Relaxed structures: MgRh4ZnGa2

In MgRh4ZnGa2, one Zn atom in 4 was replaced by Co or Hg. All runs used one cell of 32 atoms, in which the atoms and the lattice relaxed.

MgRh4ZnGa2 (P4/mmm), relaxed in HSE06:
{"group": "P4/mmm", "cell": {"a": 4.25, "c": 6.01}, "sites": [["Ga", "1b", 0, 0, 0.5], ["Ga", "1c", 0.5, 0.5, 0], ["Mg", "1a", 0, 0, 0], ["Rh", "4i", 0, 0.5, 0.2545], ["Zn", "1d", 0.5, 0.5, 0.5]]}

MgRh4ZnGa2 (P4/mmm), relaxed in HISS:
{"group": "P4/mmm", "cell": {"a": 4.232, "c": 5.984}, "sites": [["Ga", "1b", 0, 0, 0.5], ["Ga", "1c", 0.5, 0.5, 0], ["Mg", "1a", 0, 0, 0], ["Rh", "4i", 0, 0.5, 0.2543], ["Zn", "1d", 0.5, 0.5, 0.5]]}

Co substituting for Zn in MgRh4ZnGa2 (P4/mmm), 1 in 4, spin-polarized, relaxed in r2SCAN:
{"group": "I4/mmm", "cell": {"a": 8.505, "c": 12.015}, "sites": [["Co", "2b", 0, 0, 0.5], ["Ga", "4d", 0, 0.5, 0.25], ["Ga", "4e", 0, 0, 0.2516], ["Ga", "8h", 0.2496, 0.2496, 0.5], ["Mg", "8f", 0.25, 0.25, 0.25], ["Rh", "16n", 0, 0.2491, 0.3783], ["Rh", "16n", 0, 0.2504, 0.1223], ["Zn", "2a", 0, 0, 0], ["Zn", "4c", 0, 0.5, 0]]}

Co substituting for Zn in MgRh4ZnGa2 (P4/mmm), 1 in 4, spin-polarized, relaxed in PBEsol:
{"group": "I4/mmm", "cell": {"a": 8.469, "c": 11.987}, "sites": [["Co", "2a", 0, 0, 0], ["Ga", "4d", 0, 0.5, 0.25], ["Ga", "4e", 0, 0, 0.249], ["Ga", "8h", 0.2495, 0.2495, 0], ["Mg", "8f", 0.25, 0.25, 0.25], ["Rh", "16n", 0, 0.2481, 0.1211], ["Rh", "16n", 0, 0.2506, 0.3777], ["Zn", "2b", 0, 0, 0.5], ["Zn", "4c", 0, 0.5, 0]]}

Hg substituting for Zn in MgRh4ZnGa2 (P4/mmm), 1 in 4, relaxed in r2SCAN:
{"group": "I4/mmm", "cell": {"a": 8.562, "c": 12.09}, "sites": [["Ga", "4d", 0, 0.5, 0.25], ["Ga", "4e", 0, 0, 0.2476], ["Ga", "8h", 0.248, 0.248, 0], ["Hg", "2b", 0, 0, 0.5], ["Mg", "8f", 0.25, 0.25, 0.25], ["Rh", "16n", 0, 0.2492, 0.1221], ["Rh", "16n", 0, 0.2571, 0.3749], ["Zn", "2a", 0, 0, 0], ["Zn", "4c", 0, 0.5, 0]]}

Hg substituting for Zn in MgRh4ZnGa2 (P4/mmm), 1 in 4, relaxed in PBEsol:
{"group": "I4/mmm", "cell": {"a": 8.534, "c": 12.05}, "sites": [["Ga", "4d", 0, 0.5, 0.25], ["Ga", "4e", 0, 0, 0.2479], ["Ga", "8h", 0.2483, 0.2483, 0], ["Hg", "2b", 0, 0, 0.5], ["Mg", "8f", 0.25, 0.25, 0.25], ["Rh", "16n", 0, 0.2493, 0.1219], ["Rh", "16n", 0, 0.257, 0.3752], ["Zn", "2a", 0, 0, 0], ["Zn", "4c", 0, 0.5, 0]]}

Hg substituting for Zn in MgRh4ZnGa2 (P4/mmm), 1 in 4, relaxed in HSE06:
{"group": "I4/mmm", "cell": {"a": 8.554, "c": 12.08}, "sites": [["Ga", "4d", 0, 0.5, 0.25], ["Ga", "4e", 0, 0, 0.2478], ["Ga", "8h", 0.2481, 0.2481, 0], ["Hg", "2b", 0, 0, 0.5], ["Mg", "8f", 0.25, 0.25, 0.25], ["Rh", "16n", 0, 0.2493, 0.1226], ["Rh", "16n", 0, 0.2566, 0.3745], ["Zn", "2a", 0, 0, 0], ["Zn", "4c", 0, 0.5, 0]]}

Hg substituting for Zn in MgRh4ZnGa2 (P4/mmm), 1 in 4, relaxed in HISS:
{"group": "I4/mmm", "cell": {"a": 8.517, "c": 12.031}, "sites": [["Ga", "4d", 0, 0.5, 0.25], ["Ga", "4e", 0, 0, 0.2478], ["Ga", "8h", 0.2481, 0.2481, 0], ["Hg", "2b", 0, 0, 0.5], ["Mg", "8f", 0.25, 0.25, 0.25], ["Rh", "16n", 0, 0.2493, 0.1226], ["Rh", "16n", 0, 0.2567, 0.3744], ["Zn", "2a", 0, 0, 0], ["Zn", "4c", 0, 0.5, 0]]}
